Ga2InB3N6 (P3m1)

Ga2InB3N6 was modelled from Ga2AlB3N6 (P3m1; itself made from GaN by substitution) by replacing Al by In.

Method
PBE: plane-wave DFT (Quantum ESPRESSO), gave the structure
G0W0@PBEsol: many-body GW (VASP), at the PBE geometry
PET-OMat-S: machine-learned potential, relaxed for itself

Computing times, on virtual CPUs of a shared server
Method | k-points | One run
PBE (Quantum ESPRESSO) | 12×12×2 | 2 min on 8 CPUs
revTPSS (VASP) | 12×12×2 | not given
HSE06@PBE (GPAW) | 7×7×1 | not given
G0W0@PBEsol (VASP) | 6×6×1 | not given
PET-OMat-S | n/a | under 1 s on 1 CPU
One run is the wall time to compute the 12-atom cell from scratch, at fixed geometry with those k-points, plus any analysis of its bands, orbitals and charges, which differs between methods.

A machine-learned potential finds that this structure, once disturbed, distorts and gains at least 409 meV per atom. The G0W0@PBEsol gap is rough, as its k-mesh is coarse.

Properties
Property | PBE | G0W0@PBEsol | PET-OMat-S
Band gap (eV) | 0.55 | 1.40 | n/a
Formation energy (eV/atom) | −0.167 | n/a | −0.230
Volume per atom (Å³) | 9.41 | n/a | 9.39
Bulk modulus (GPa) | n/a | n/a | 211

In PBE the gap is direct; the valence edge is mainly N p. In VASP, PBE gives a band gap of 0.45 eV.

Stability
At 0 K, PET-OMat-S finds it unstable, with imaginary vibration in a supercell of 48 atoms (down to 83i cm⁻¹).

Structure
The crystal is trigonal (P3m1). Its primitive cell in POSCAR format:
Ga2InB3N6
1.0
2.9562 0 0
-1.4781 2.5602 0
0 0 14.9199
B N In Ga
3 6 1 2
Direct
0.6667 0.3333 0.6942
0 0 0.834
0.6667 0.3333 0.9733
0 0 0.2903
0.6667 0.3333 0.0724
0 0 0.6586
0.6667 0.3333 0.473
0 0 0.9362
0.6667 0.3333 0.7968
0 0 0.1482
0.6667 0.3333 0.3449
0 0 0.5281

In has 4 N at 2.05 to 2.12 Å; Ga has 4 N at 1.89 to 1.95 Å; B has 4 N at 1.48 to 1.79 Å.